Crystal record: HfNb2Al (P4/mmm)

This crystal was derived from TaNb2Al (P4/mmm) by replacing Ta by Hf.

Structure relaxed by r2SCAN in our DFT code. Relaxed separately: the hybrid HSE06 (our DFT code).

Computing times, on virtual CPUs of a shared AMD EPYC server
Method | k-points | One run
r2SCAN (our DFT code) | 12×12×7 | 40 s on 1 CPU
MS0 (VASP) | 12×12×7 | not given
r2SCAN+SOC (our DFT code) | 12×12×7 | 65 s on 1 CPU
HSE06 (our DFT code) | 10×10×6 | 40 s on 4 CPUs
PBEsol+DMFT (w2dynamics) | 14×14×8 | not given
One run is the wall time to compute the 4-atom cell from scratch, at fixed geometry with those k-points, plus any analysis of its bands, orbitals and charges, which differs between methods. DMFT's k-points and times are for primitive cells, which can have fewer atoms, and one run covers its bands and all the iterations of its loop.

The plasma energy is the unscreened one, from the bands' slopes on the Fermi surface, which was sampled on a fine grid of its own, and not on the k-mesh. It is not the plasmon's energy, which is shifted by transitions between bands. Among metals that have been measured, Drude fits to optical data mostly come within 10% of such values for simple and noble metals. They are up to about 40% lower for transition metals and their compounds, and lower still for strongly correlated ones. The mean over directions is a root mean square. Spin-orbit coupling can matter with Hf: in tests on metals with 5d elements, it lowered the plasma energy by 5% typically and 17% at most. The product ρλ of resistivity and mean free path follows from the Fermi surface alone, which was sampled on a fine grid of its own, and not on the k-mesh. It assumes one mean free path λ for all electrons, and gives neither ρ nor λ by itself. The smaller it is, the less resistivity a thin film's or wire's surfaces add. As a guide to real films it is rough: among metals that have been measured, fits to resistivity against thickness match it for some, and are larger for most, at times tenfold. The mean over directions is a harmonic one. Spin-orbit coupling can matter with Hf: in tests on W and Pt, it raised ρλ by 10 to 25%. HSE06 tends to make a metal's bands too wide and its moments too large, so a GGA is often nearer to measurement.

Property | r2SCAN | HSE06
Formation energy (eV/atom) | −0.126 | −0.131
Volume per atom (Å³) | 18.40 | 18.49
Drude plasma energy (mean over directions), in eV | 4.02 | n/a
Resistivity times mean free path, ρλ (mean over directions), in 10⁻¹⁶ Ω m² | 11.4 | n/a

It has no band gap in r2SCAN, and the states at the Fermi level are mainly Nb d. It has none in HSE06 either. Dynamical mean-field theory (PBEsol+DMFT in w2dynamics; U = 3 eV and J = 0.48 eV on Nb d) describes the paramagnet at 600 K. Such results depend on U and J. The paramagnet is a Fermi liquid. It has a mass enhancement of 1.1 and no large unscreened d moment.

At 0 K, PBEsol in our DFT code finds an imaginary vibration in a supercell of 128 atoms, which may only come from too few k-points, though PBEsol in the program VASP finds no imaginary vibration at the zone centre.

{"space_group": "P4/mmm (No. 123)", "abc_angstrom": [3.48, 3.48, 6.076], "angles": [90, 90, 90], "sites": [["Al", "1b", 0, 0, 0.5], ["Nb", "2h", 0.5, 0.5, 0.2847], ["Hf", "1a", 0, 0, 0]]}